LaYPd2 (P4/mmm)

LaYPd2 was built from LaYAg2 (P4/mmm) by replacing Ag by Pd.

Method
Our DFT code relaxed the cell in r2SCAN, with our DFT code's soft PAW datasets, plane waves to 500 eV, Gaussian smearing of 0.1 eV. A copy was also relaxed with PBEsol (our DFT code).

Computing times, on virtual CPUs of a shared AMD EPYC server
Method | k-points | One run
r2SCAN (our DFT code) | 10×10×5 | 29 s on 1 CPU
r2SCAN (VASP) | 10×10×5 | not given
PBEsol (our DFT code) | 10×10×5 | 15 s on 1 CPU
r2SCAN+SOC (our DFT code) | 10×10×5 | 44 s on 1 CPU
HSE06 (our DFT code) | 8×8×4 | 46 s on 2 CPUs
HISS+SOC (our DFT code) | 8×8×4 | 1.7 min on 8 CPUs
PBEsol+DMFT (w2dynamics) | 14×14×6 | not given
One run is the wall time to compute the 4-atom cell from scratch, at fixed geometry with those k-points, plus any analysis of its bands, orbitals and charges, which differs between methods. DMFT's k-points and times are for primitive cells, which can have fewer atoms, and one run covers its bands and all the iterations of its loop.

The plasma energy is the unscreened one, from the bands' slopes on the Fermi surface, which was sampled on a fine grid of its own, and not on the k-mesh. It is not the plasmon's energy, which is shifted by transitions between bands. Among metals that have been measured, Drude fits to optical data mostly come within 10% of such values for simple and noble metals. They are up to about 40% lower for transition metals and their compounds, and lower still for strongly correlated ones. The mean over directions is a root mean square. The product ρλ of resistivity and mean free path follows from the Fermi surface alone, which was sampled on a fine grid of its own, and not on the k-mesh. It assumes one mean free path λ for all electrons, and gives neither ρ nor λ by itself. The smaller it is, the less resistivity a thin film's or wire's surfaces add. As a guide to real films it is rough: among metals that have been measured, fits to resistivity against thickness match it for some, and are larger for most, at times tenfold. The mean over directions is a harmonic one. The k-mesh alone can make changes of about 3% in the density of states, so its trend here is hardly resolved.

Structure
Tetragonal, P4/mmm (No. 123), with a = 3.576 Å, c = 7.207 Å
Y 1b (0, 0, 1/2)
Pd 2h (1/2, 1/2, 0.273)
La 1a (0, 0, 0)

Properties
Property | r2SCAN | PBEsol
Formation energy (eV/atom) | −0.835 | −0.772
Volume per atom (Å³) | 23.05 | 22.19
Drude plasma energy (mean over directions), in eV | 5.50 | 5.52
Resistivity times mean free path, ρλ (mean over directions), in 10⁻¹⁶ Ω m² | 10.2 | 9.3

It has no band gap in r2SCAN. It has none in HSE06 or HISS+SOC either. Dynamical mean-field theory (PBEsol+DMFT in w2dynamics; U = 5.1 eV and J = 0.7 eV on Pd d; no 4f states) describes the paramagnet at 600 K. Such results depend on U and J. The paramagnet is a Fermi liquid. It has a mass enhancement of 1.0 and no large unscreened d moment.

Stability
At 0 K, PBEsol finds an imaginary vibration in a supercell of 128 atoms, which may only come from too few k-points.